Orthorhombic TaNbNi6 from first principles

The starting structure is that of TaNi3 (Pmmn), with half of the Ta replaced by Nb in one ordered arrangement.

PBE: plane-wave DFT (VASP), gave the structure
SevenNet-l3i5: machine-learned potential, relaxed for itself
rSCAN: meta-GGA DFT (VASP), relaxed for itself

Computing times, on virtual CPUs of a shared server
Method | k-points | One run
PBE (VASP) | 8×7×8 | 3.6 min on 1 CPU
rSCAN (VASP) | 8×7×8 | 3.8 min on 6 CPUs
SevenNet-l3i5 | n/a | under 1 s on 1 CPU
One run is the wall time to compute the 8-atom cell from scratch, at fixed geometry with those k-points, plus any analysis of its bands, orbitals and charges, which differs between methods.

The density of states is a broadened average over interpolated bands, and can be 20% or more from the value at the Fermi level itself. The properties listed below are for a state with no moment on Ni. The k-mesh alone can make changes of about 3% in the density of states, so its trend here is hardly resolved.

The crystal is orthorhombic, Pmm2 (No. 25), with a = 4.252 Å, b = 5.113 Å, c = 4.552 Å. Its sites are Ni 1c (1/2, 0, 0.681), 1b (0, 1/2, 0.319), 2g (0, 0.249, 0.841), 2h (1/2, 0.250, 0.159); Nb 1d (1/2, 1/2, 0.651); Ta 1a (0, 0, 0.349).

Property | PBE | SevenNet-l3i5 | rSCAN
Formation energy (eV/atom) | −0.337 | −0.347 | n/a
Volume per atom (Å³) | 12.37 | 12.36 | 11.99
Bulk modulus (GPa) | n/a | 206 | n/a
Density of states at E_F (states/eV per atom) | 0.65 | n/a | 0.59

It has no band gap in PBE, and the states at the Fermi level are mainly Ni d.

At 0 K, SevenNet-l3i5 finds no imaginary vibration in a supercell of 64 atoms.